Relaxed structures: Sr

In pure Sr, a fraction x of the Sr atoms was replaced by La. Every composition used one cell of 4 atoms, and the atoms and the lattice relaxed.

Sr3La (Pm-3m), unstable to distortion according to a learned potential, relaxed in PBEsol (VASP):
{"group": "Pm-3m", "cell": {"a": 5.707}, "sites": [["La", "1a", 0, 0, 0], ["Sr", "3c", 0, 0.5, 0.5]]}

Sr3La (Pm-3m), unstable to distortion according to a learned potential, relaxed in LDA (Quantum ESPRESSO):
{"group": "Pm-3m", "cell": {"a": 5.589}, "sites": [["La", "1a", 0, 0, 0], ["Sr", "3c", 0, 0.5, 0.5]]}

SrLa (P4/mmm), relaxed in PBEsol (VASP):
{"group": "P4/mmm", "cell": {"a": 3.752, "c": 5.866}, "sites": [["La", "1a", 0, 0, 0], ["Sr", "1d", 0.5, 0.5, 0.5]]}

SrLa (P4/mmm), relaxed in LDA (Quantum ESPRESSO):
{"group": "P4/mmm", "cell": {"a": 3.691, "c": 5.727}, "sites": [["La", "1a", 0, 0, 0], ["Sr", "1d", 0.5, 0.5, 0.5]]}

SrLa3 (Pm-3m), relaxed in LDA (Quantum ESPRESSO):
{"group": "Pm-3m", "cell": {"a": 5.208}, "sites": [["La", "3d", 0, 0, 0.5], ["Sr", "1b", 0.5, 0.5, 0.5]]}

La (Fm-3m), relaxed in LDA (Quantum ESPRESSO):
{"group": "Fm-3m", "cell": {"a": 5.061}, "sites": [["La", "4a", 0, 0, 0]]}
